Relaxed structures: Zr2Ti2Mg3Cd

The amount of Ta in Zr2Ti2Mg3Cd was varied, by putting it in place of one Zr atom (site 2 of 2) in cells of 40 and 16 atoms. In each cell the atoms and the lattice relaxed.

Zr2Ti2Mg3Cd (I4mm), relaxed in PBEsol (VASP):
{"group": "I4mm", "cell": {"a": 4.189, "c": 18.44}, "sites": [["Cd", "2a", 0, 0, 0.8169], ["Mg", "2a", 0, 0, 0.3173], ["Mg", "4b", 0, 0.5, 0.19], ["Ti", "4b", 0, 0.5, 0.44], ["Zr", "2a", 0, 0, 0.0537], ["Zr", "2a", 0, 0, 0.5521]]}

Ta substituting for Zr (site 2 of 2) in Zr2Ti2Mg3Cd (I4mm), 10% Ta, relaxed in PBEsol (VASP):
{"group": "I4", "cell": {"a": 9.285, "c": 18.616}, "sites": [["Cd", "2a", 0, 0, 0.4172], ["Cd", "8c", 0.0996, 0.7001, 0.9167], ["Mg", "2a", 0, 0, 0.9161], ["Mg", "4b", 0, 0.5, 0.2898], ["Mg", "8c", 0.0978, 0.1981, 0.2889], ["Mg", "8c", 0.0998, 0.7006, 0.4174], ["Mg", "8c", 0.1026, 0.1997, 0.7896], ["Ta", "2a", 0, 0, 0.1481], ["Ti", "4b", 0, 0.5, 0.0405], ["Ti", "8c", 0.0982, 0.1977, 0.0407], ["Ti", "8c", 0.1013, 0.2008, 0.5407], ["Zr", "2a", 0, 0, 0.6539], ["Zr", "8c", 0.0976, 0.6989, 0.6522], ["Zr", "8c", 0.0991, 0.7062, 0.1549]]}

Ta substituting for Zr (site 2 of 2) in Zr2Ti2Mg3Cd (I4mm), 25% Ta, relaxed in PBEsol (VASP):
16
Lattice="0 -5.8317 0 5.8321 0 0 0 -2.9159 9.3089" pbc="T T T"
Ta 4.374 -4.374 0.895
Zr 1.458 -4.374 1.047
Zr 1.458 -1.458 0.995
Zr 4.374 -1.458 1.05
Mg 2.927 -5.818 3.516
Mg 5.821 -5.818 3.516
Mg 2.927 -2.929 3.516
Mg 5.821 -2.929 3.516
Cd 1.458 -7.29 5.9
Mg 4.374 -7.29 5.884
Mg 1.458 -4.374 5.907
Cd 4.374 -4.374 5.888
Ti 2.935 -5.848 8.211
Ti 5.813 -5.848 8.211
Ti 2.935 -2.9 8.211
Ti 5.813 -2.9 8.211
